Computed properties of LuYTl2Te3S (Pm)

LuYTl2Te3S was modelled from LaYTl2S4 (P2/m) by replacing 75% of the S by Te in an ordered pattern, then replacing La by Lu.

Our DFT code relaxed the cell in r2SCAN, with our DFT code's soft PAW datasets, plane waves to 500 eV, Gaussian smearing of 0.02 eV. That geometry also served for the hybrid HSE06 (our DFT code). A copy was also relaxed with PBEsol (our DFT code).

Computing times, on virtual CPUs of a shared AMD EPYC server
Method | k-points | One run
r2SCAN (our DFT code) | 4×6×3 | 93 s on 1 CPU
PBEsol (our DFT code) | 4×6×3 | 64 s on 1 CPU
TPSS (VASP) | 4×6×3 | not given
LMBJ (VASP) | 4×6×3 | not given
HSE06 (our DFT code) | 2×3×2 | 77 s on 1 CPU
RS-DDH (our DFT code) | 2×3×2 | 81 s on 1 CPU
One run is the wall time to compute the 8-atom cell from scratch, at fixed geometry with those k-points, plus any analysis of its bands, orbitals and charges, which differs between methods. One run of RS-DDH (our DFT code) leaves out the run for its permittivity.

Spin-orbit coupling is left out of the properties listed below, though the crystal holds Te and Tl. The formation energy's elemental references include the S8 molecule.

The crystal is monoclinic (Pm). Its primitive cell in POSCAR format:
LuYTl2Te3S
1.0
7.4357 0 -0.0394
0 4.3055 0
-2.5142 0 8.1055
Te S Y Lu Tl
3 1 1 1 2
Direct
0.2297 0 0.7101
0.7611 0 0.2781
0.7441 0.5 0.7136
0.2689 0.5 0.3294
0.4808 0 0.4865
0.0107 0.5 0.4872
0.0119 0 0.005
0.4929 0.5 0.9901

Y has 2 S at 2.76 and 4 Te at 3.04 to 3.15 Å; Lu has 1 S at 2.65 and 5 Te at 3.00 to 3.15 Å.

Band gap (eV): r2SCAN gives 1.22, HSE06 gives 1.41, PBEsol gives 0.72
Formation energy (eV/atom): r2SCAN gives −1.332, PBEsol gives −1.101
Volume per atom (Å³): r2SCAN gives 32.38, PBEsol gives 30.66
Bulk modulus (GPa): PBEsol gives 34
Harmonic-mean hole mass (m_e): r2SCAN gives 0.27, PBEsol gives 0.24
Long-wavelength refractive index: r2SCAN gives 2.88

In r2SCAN the gap is indirect.

At 0 K, r2SCAN finds a vibration that is very soft or unstable, though PBEsol finds no imaginary vibration at the zone centre.